Relaxed structures: PtNiSi2

Superlattices of PtNiSi2 and PtPdSi2 were built with (001) interfaces. Each has n planes of Ni and then n of Pd, and n was varied. Each stands free: its atoms and lattice relaxed, so the two kinds of layer share one in-plane lattice. The two pure crystals are given unstrained, in the same structure.

Pt2NiPdSi4 (Pm), 1 + 1 superlattice, relaxed in PBE:
{"group": "Pm", "cell": {"a": 5.508, "b": 3.534, "c": 5.969, "beta": 90.26}, "sites": [["Ni", "1a", 0.9975, 0, 0.9481], ["Pd", "1a", 0.4961, 0, 0.0529], ["Pt", "1b", 0.0017, 0.5, 0.5667], ["Pt", "1b", 0.4983, 0.5, 0.4397], ["Si", "1a", 0.315, 0, 0.6763], ["Si", "1a", 0.8314, 0, 0.3185], ["Si", "1b", 0.1671, 0.5, 0.1577], ["Si", "1b", 0.6929, 0.5, 0.8402]]}

Pt2NiPdSi4 (Pm), 2 + 2 superlattice, relaxed in PBE:
{"group": "Pm", "cell": {"a": 5.978, "b": 3.514, "c": 11.06, "beta": 90.15}, "sites": [["Ni", "1a", 0.0489, 0, 0.2449], ["Ni", "1a", 0.9485, 0, 0.0019], ["Pd", "1a", 0.0546, 0, 0.7525], ["Pd", "1a", 0.9486, 0, 0.4952], ["Pt", "1b", 0.4302, 0.5, 0.2468], ["Pt", "1b", 0.4413, 0.5, 0.7533], ["Pt", "1b", 0.5633, 0.5, 0.4956], ["Pt", "1b", 0.566, 0.5, 0.0038], ["Si", "1a", 0.3168, 0, 0.9219], ["Si", "1a", 0.3234, 0, 0.4014], ["Si", "1a", 0.6713, 0, 0.6607], ["Si", "1a", 0.6881, 0, 0.1607], ["Si", "1b", 0.1433, 0.5, 0.0929], ["Si", "1b", 0.1758, 0.5, 0.5884], ["Si", "1b", 0.8392, 0.5, 0.8498], ["Si", "1b", 0.8407, 0.5, 0.3302]]}
